Relaxed structures: HfTiB2

A uniaxial stress strained HfTiB2 along [100]. Positive strain is tensile. Indices refer to the conventional cell of the ordered crystal (Pmc21). The atoms and the rest of the lattice relaxed, so that the only stress is the imposed one.

HfTiB2 (Pmc21), relaxed in revPBE (GPAW):
{"group": "Pmc2_1", "cell": {"a": 3.156, "b": 4.807, "c": 6.367}, "sites": [["B", "2a", 0, 0.3586, 0.0311], ["B", "2b", 0.5, 0.1722, 0.9739], ["Hf", "2a", 0, 0.1268, 0.6753], ["Ti", "2b", 0.5, 0.3776, 0.3197]]}

HfTiB2 (Pmc21), -2% uniaxial strain along [100], relaxed in PBEsol (VASP):
{"group": "Pmc2_1", "cell": {"a": 3.057, "b": 4.747, "c": 6.298}, "sites": [["B", "2a", 0, 0.3591, 0.0312], ["B", "2b", 0.5, 0.1721, 0.9736], ["Hf", "2a", 0, 0.1274, 0.675], ["Ti", "2b", 0.5, 0.3767, 0.3202]]}

HfTiB2 (Pmc21), -1% uniaxial strain along [100], relaxed in PBEsol (VASP):
{"group": "Pmc2_1", "cell": {"a": 3.089, "b": 4.74, "c": 6.288}, "sites": [["B", "2a", 0, 0.3592, 0.0312], ["B", "2b", 0.5, 0.1712, 0.9735], ["Hf", "2a", 0, 0.1273, 0.6751], ["Ti", "2b", 0.5, 0.3766, 0.3202]]}

HfTiB2 (Pmc21), +1% uniaxial strain along [100], relaxed in PBEsol (VASP):
{"group": "Pmc2_1", "cell": {"a": 3.151, "b": 4.725, "c": 6.266}, "sites": [["B", "2a", 0, 0.3597, 0.0314], ["B", "2b", 0.5, 0.1692, 0.9731], ["Hf", "2a", 0, 0.1273, 0.6753], ["Ti", "2b", 0.5, 0.3766, 0.3202]]}

HfTiB2 (Pmc21), +2% uniaxial strain along [100], relaxed in PBEsol (VASP):
{"group": "Pmc2_1", "cell": {"a": 3.182, "b": 4.718, "c": 6.256}, "sites": [["B", "2a", 0, 0.36, 0.0316], ["B", "2b", 0.5, 0.1682, 0.9729], ["Hf", "2a", 0, 0.1272, 0.6754], ["Ti", "2b", 0.5, 0.3766, 0.3202]]}

HfTiB2 (Pmc21), +2% uniaxial strain along [100], relaxed in revPBE (GPAW):
{"group": "Pmc2_1", "cell": {"a": 3.219, "b": 4.791, "c": 6.347}, "sites": [["B", "2a", 0, 0.3594, 0.0314], ["B", "2b", 0.5, 0.1699, 0.9733], ["Hf", "2a", 0, 0.1268, 0.6755], ["Ti", "2b", 0.5, 0.3775, 0.3197]]}

HfTiB2 (Pmc21), +2% uniaxial strain along [100], other dimensions held, relaxed in PBEsol (VASP):
{"group": "Pmc2_1", "cell": {"a": 3.182, "b": 4.732, "c": 6.277}, "sites": [["B", "2a", 0, 0.3597, 0.0314], ["B", "2b", 0.5, 0.1686, 0.973], ["Hf", "2a", 0, 0.1271, 0.6755], ["Ti", "2b", 0.5, 0.3769, 0.32]]}
